Relaxed structures: MgSnN2

One point defect at a time was put into strained MgSnN2: N vacancy (next to 1 Mg and 3 Sn); Mg vacancy; Sn vacancy. The perfect cell has 36 atoms. Its lattice was held, and the atoms relaxed.

MgSnN2 (P3m1), under -2% of biaxial strain in the (0001) plane, relaxed in PBE (VASP):
{"group": "P3m1", "cell": {"a": 3.384, "c": 5.666}, "sites": [["Mg", "1b", "1/3", "2/3", 0.9865], ["N", "1a", 0, 0, 0.8747], ["N", "1b", "1/3", "2/3", 0.3678], ["Sn", "1a", 0, 0, 0.521]]}

A neutral N vacancy (next to 1 Mg and 3 Sn) in MgSnN2 (P3m1), under -2% of biaxial strain in the (0001) plane, 36-atom cell, relaxed in PBE (VASP):
{"group": "R3m", "cell": {"a": 10.151, "c": 16.999}, "sites": [["Mg", "3a", 0, 0, 0.1077], ["Mg", "3a", 0, 0, 0.4407], ["Mg", "3a", 0, 0, 0.7655], ["Mg", "18c", 0.0012, 0.3334, 0.107], ["N", "3a", 0, 0, 0.2343], ["N", "3a", 0, 0, 0.5686], ["N", "9b", 0.2217, 0.1108, 0.403], ["N", "9b", 0.2219, 0.4437, 0.7349], ["N", "9b", 0.2219, 0.4438, 0.404], ["N", "18c", 0.0001, 0.3336, 0.9008], ["Sn", "9b", 0.214, 0.107, 0.9498], ["Sn", "9b", 0.2218, 0.4435, 0.2852], ["Sn", "9b", 0.2221, 0.4442, 0.9517]]}

A neutral Mg vacancy in MgSnN2 (P3m1), under -2% of biaxial strain in the (0001) plane, 36-atom cell, spin-polarized, relaxed in PBE (VASP):
{"group": "R3m", "cell": {"a": 10.151, "c": 16.999}, "sites": [["Mg", "3a", 0, 0, 0.4393], ["Mg", "3a", 0, 0, 0.7739], ["Mg", "18c", 0.0058, 0.3365, 0.1084], ["N", "3a", 0, 0, 0.2353], ["N", "3a", 0, 0, 0.5683], ["N", "3a", 0, 0, 0.9013], ["N", "9b", 0.2114, 0.4227, 0.7329], ["N", "9b", 0.2214, 0.1107, 0.402], ["N", "9b", 0.2221, 0.4442, 0.4041], ["N", "18c", 0.0001, 0.3346, 0.9004], ["Sn", "9b", 0.2187, 0.1094, 0.2836], ["Sn", "9b", 0.2217, 0.4434, 0.6159], ["Sn", "9b", 0.222, 0.444, 0.2857]]}
